Computed properties of LiTaOsSi (F-43m)

The starting structure is a calculated one from the Open Quantum Materials Database.

Method
The geometry is from r2SCAN (VASP, 520 eV cutoff) under symmetry constraints. Single-point runs followed with the hybrid HSE06 (VASP).

Computing times, on virtual CPUs of a shared Intel Xeon server
Method | k-points | One run
r2SCAN (VASP) | 8×8×8 | not given
mBEEF (VASP) | 8×8×8 | not given
SCAN (GPAW) | 8×8×8 | 48 s on 2 CPUs
HSE06 (VASP) | 4×4×4 | not given
PBE0 (PySCF) | 4×4×4 | not given
RPA@r2SCAN (VASP) | n/a | not given
One run is the wall time to compute the 4-atom cell from scratch, at fixed geometry with those k-points, plus any analysis of its bands, orbitals and charges, which differs between methods. The RPA's time for a cell covers about twenty starts of its program, on the primitive cell and several k-meshes, which count as one run.

Spin-orbit coupling is left out of the gap, though the crystal holds Os. A mobility here is the drift mobility that phonons alone allow, with no impurities, defects or alloy disorder; a Hall mobility can be 0.6 to 2 times that. It is from the Boltzmann equation at the r2SCAN geometry, with bands fitted to a separate HSE06 run and spin–orbit coupling added. The phonons and couplings are PBEsol's, as the program for them takes no meta-GGA. The phonons are adjusted to match the speeds of sound and zone-centre vibrations of r2SCAN (VASP), and PBEsol's permittivity is lowered by a rule tuned to measured ones. In tests with r2SCAN the mobility was 0.7 to 1.2 times the highest measured one for the purest crystals (Si, Ge, GaAs and InP). Across 33 crystals this ratio was typically 1.3, as it was with PBEsol, and between 0.8 and 5 in four cases out of five. A change of under about 10% can be numerical.

Structure
data_LiTaOsSi
_symmetry_space_group_name_H-M 'F-43m'
_symmetry_Int_Tables_number 216
_cell_length_a 6.045
_cell_length_b 6.045
_cell_length_c 6.045
_cell_angle_alpha 90
_cell_angle_beta 90
_cell_angle_gamma 90
loop_
_atom_site_label
_atom_site_fract_x
_atom_site_fract_y
_atom_site_fract_z
Li1 0 0 0
Si1 0.25 0.25 0.75
Ta1 0.25 0.25 0.25
Os1 0 0 0.5

Stability
At 0 K, r2SCAN finds no imaginary vibration at the zone centre. The RPA's numerical error is about 5 meV per atom in a crystal with a clear gap and 15 in one without, or at times three times that, so it doesn't resolve smaller differences. In RPA@r2SCAN (VASP), at the r2SCAN geometry, this crystal's formation energy from the elements is −0.458 eV/atom.

Properties
Property | Method and value
Band gap (eV) | r2SCAN gives 0.68, HSE06 gives 1.10
Formation energy (eV/atom) | r2SCAN gives −0.541
Volume per atom (Å³) | r2SCAN gives 13.81
Electron mobility at 300 K (mean over directions), in cm²/(V s) | r2SCAN gives 413

In r2SCAN the gap is indirect; the valence edge is mainly Os d and Ta d; the conduction edge is mainly Ta d. PBE0 typically makes a semiconductor's gap 0.5 eV too wide. The hybrid PBE0 in the program PySCF disagrees on the band gap, giving 1.77 eV. WC in the program GPAW disagrees on the band gap, giving 0.40 eV.